Relaxed structures: TaNbC

The amount of P in TaNbC was varied, by putting it in place of one C atom (site 2 of 2) in cells of 27 and 18 atoms. In each cell the atoms and the lattice relaxed.

TaNbC (Cm), relaxed in PBEsol (Quantum ESPRESSO):
{"group": "Cm", "cell": {"a": 5.377, "b": 9.314, "c": 4.905, "beta": 90.0}, "sites": [["C", "2a", 0.002, 0, 0.0005], ["C", "4b", 0.4996, 0.1667, 0.4995], ["Nb", "2a", 0.1628, 0.5, 0.2478], ["Nb", "4b", 0.3313, 0.3314, 0.7517], ["Ta", "2a", 0.3368, 0, 0.7497], ["Ta", "4b", 0.1684, 0.1684, 0.2497]]}

P substituting for C (site 2 of 2) in TaNbC (Cm), 11.1% P, relaxed in r2SCAN (VASP):
27
Lattice="-5.4815 0 4.9766 2.7408 -4.7472 4.9766 2.7408 4.7472 4.9766" pbc="T T T"
P 0.002 0 0.001
Ta 0.917 -1.59 3.729
Nb -1.836 0 3.742
Ta 0.917 1.59 3.729
C 0.016 0 4.954
Nb -0.921 -1.591 6.186
Ta 1.837 0 6.201
Nb -0.921 1.591 6.186
Nb 1.75 -3.032 6.267
Ta -3.501 0 6.284
Nb 1.75 3.032 6.267
C -0.002 -3.163 7.467
C -2.743 -1.582 7.47
C 2.734 -1.58 7.47
C -2.743 1.582 7.47
C 2.734 1.58 7.47
C -0.002 3.163 7.467
Ta -1.749 -3.03 8.651
Ta 0.916 -1.591 8.732
Nb -1.837 0 8.747
Nb 3.5 0 8.666
Ta 0.916 1.591 8.732
Ta -1.749 3.03 8.651
C 0.016 0 9.969
Nb -0.92 -1.592 11.189
Ta 1.838 0 11.202
Nb -0.92 1.592 11.189

P substituting for C (site 2 of 2) in TaNbC (Cm), 11.1% P, relaxed in PBEsol (Quantum ESPRESSO):
27
Lattice="-5.4377 0 4.9556 2.7189 -4.7093 4.9556 2.7189 4.7093 4.9556" pbc="T T T"
P -0.004 0 0.003
Ta 0.909 -1.574 3.707
Nb -1.818 0 3.717
Ta 0.909 1.574 3.707
C 0.013 0 4.935
Nb 1.738 -3.009 6.245
Nb -0.912 -1.576 6.166
Ta 1.818 0 6.177
Nb -0.912 1.576 6.166
Nb 1.738 3.009 6.245
Ta -3.476 0 6.258
C 0 -3.135 7.434
C -2.718 -1.569 7.437
C 2.712 -1.566 7.437
C -2.718 1.569 7.437
C 2.712 1.566 7.437
C 0 3.135 7.434
Ta -1.736 -3.01 8.613
Nb 3.474 0 8.624
Ta -1.736 3.01 8.613
Ta 0.907 -1.575 8.692
Nb -1.82 0 8.704
Ta 0.907 1.575 8.692
C 0.013 0 9.928
Nb -0.911 -1.576 11.15
Nb -0.911 1.576 11.15
Ta 1.82 0 11.16

P substituting for C (site 2 of 2) in TaNbC (Cm), 16.7% P, relaxed in r2SCAN (VASP):
18
Lattice="-5.4975 0 -0.0002 -2.7487 4.7616 -0.0001 -0.0003 0 -10.0292" pbc="T T T"
P -5.493 0 -10.023
Ta -3.529 0 -8.683
Nb -0.987 1.7 -8.705
Nb -3.735 3.062 -8.705
C -2.753 1.587 -7.427
C -5.502 3.174 -7.427
Nb -1.851 0 -6.228
Ta -4.572 1.604 -6.241
Ta -1.823 3.157 -6.241
C -5.48 0 -5.019
Ta -3.645 0 -3.786
Nb -0.926 1.603 -3.799
Nb -3.675 3.158 -3.799
C -2.753 1.587 -2.594
C -5.502 3.175 -2.594
Nb -1.959 0 -1.322
Ta -4.52 1.703 -1.343
Ta -1.771 3.059 -1.343

P substituting for C (site 2 of 2) in TaNbC (Cm), 16.7% P, relaxed in PBEsol (Quantum ESPRESSO):
18
Lattice="-5.4528 0 -0.0002 -2.7264 4.7224 -0.0001 -0.0003 0 -9.9957" pbc="T T T"
P 0 0 -9.989
Ta -3.501 0 -8.65
Nb -0.978 1.687 -8.666
Nb -3.704 3.035 -8.666
C -2.729 1.574 -7.399
C -5.455 3.148 -7.399
Nb -1.83 0 -6.213
Ta -4.538 1.585 -6.223
Ta -1.811 3.138 -6.223
C -5.44 0 -5.001
Ta -3.623 0 -3.771
Nb -0.915 1.585 -3.781
Nb -3.642 3.137 -3.781
C -2.729 1.574 -2.591
C -5.455 3.148 -2.591
Nb -1.944 0 -1.328
Ta -4.482 1.688 -1.344
Ta -1.755 3.035 -1.344
